Trigonal Ga7P2As4Sb from first principles

Ga7P2As4Sb was derived from In7P2As4Sb (R3m; itself made from InAs by substitution) by replacing In by Ga.

Our DFT code relaxed the cell in r2SCAN, with our DFT code's soft PAW datasets, plane waves to 500 eV, Gaussian smearing of 0.02 eV. A copy was also relaxed with the hybrid HSE06 (our DFT code).

Computing times, on virtual CPUs of a shared AMD EPYC server
Method | k-points | One run
r2SCAN (our DFT code) | 7×7×7 | 2.7 min on 2 CPUs
r2SCAN+D3(BJ) (our DFT code) | 7×7×7 | 2.4 min on 1 CPU
MGGAC (VASP) | 7×7×7 | not given
HSE06 (our DFT code) | 4×4×4 | 2.2 min on 4 CPUs
One run is the wall time to compute the 14-atom cell from scratch, at fixed geometry with those k-points, plus any analysis of its bands, orbitals and charges, which differs between methods. Semilocal runs correct the energies, forces and stresses of HSE06 (our DFT code) for a coarse k-mesh, and a single run's time leaves them out.

Spin-orbit coupling is left out of the properties listed below, though the crystal holds Sb. The formation energy's elemental references include orthorhombic P. For the thermal conductivity, force constants were fitted to randomly displaced supercells, with k-meshes of their own, for the phonons' Boltzmann equation with three-phonon, four-phonon and isotope scattering. The crystal is perfect, ordered and at its 0 K volume, and conduction and scattering by electrons are left out. With r2SCAN or PBEsol, half of about 90 measured crystals came within a fifth and nine in ten within a factor of 2, not counting the softest and most anharmonic, for which no value is given. Where a gap was too narrow for Born charges, long-range dipole forces are left out, which in tests changed a value by up to about 10%. A random alloy can conduct several times less than an ordered one, and tens of times less if its masses differ widely. A learned potential lacks long-range dipole forces, and is typically 10 to 25% from DFT. The HSE06 k-mesh is coarse, which can put its gap about 0.1 eV off.

data_Ga7P2As4Sb
_symmetry_space_group_name_H-M 'R3m'
_symmetry_Int_Tables_number 160
_cell_length_a 4.011
_cell_length_b 4.011
_cell_length_c 68.844
_cell_angle_alpha 90
_cell_angle_beta 90
_cell_angle_gamma 120
loop_
_atom_site_label
_atom_site_fract_x
_atom_site_fract_y
_atom_site_fract_z
P1 0 0 0.7132
P2 0 0 0.8591
As1 0 0 0.0003
As2 0 0 0.4261
As3 0 0 0.572
As4 0 0 0.2861
Ga1 0 0 0.036
Ga2 0 0 0.7476
Ga3 0 0 0.4615
Ga4 0 0 0.1818
Ga5 0 0 0.8935
Ga6 0 0 0.6076
Ga7 0 0 0.3218
Sb1 0 0 0.1434

Method | Band gap (eV) | Formation energy (eV/atom) | Volume per atom (Å³) | Mean lattice thermal conductivity at 300 K (W/(m K))
r2SCAN | 0.14 | −0.410 | 22.83 | 23.3
HSE06 | 0.50 | −0.417 | 23.00 | n/a

The r2SCAN gap is so narrow that the bands may be crossed or inverted. MGGAC in the program VASP disagrees on the band gap, giving 0.87 eV. The machine-learned potential PET-OMAD-S disagrees on the mean lattice thermal conductivity at 300 K, giving 15.7 W/(m K). The hybrid B3LYP in our DFT code has no result, as its electronic state failed the program's own checks.

At 0 K, r2SCAN finds no imaginary vibration at the zone centre.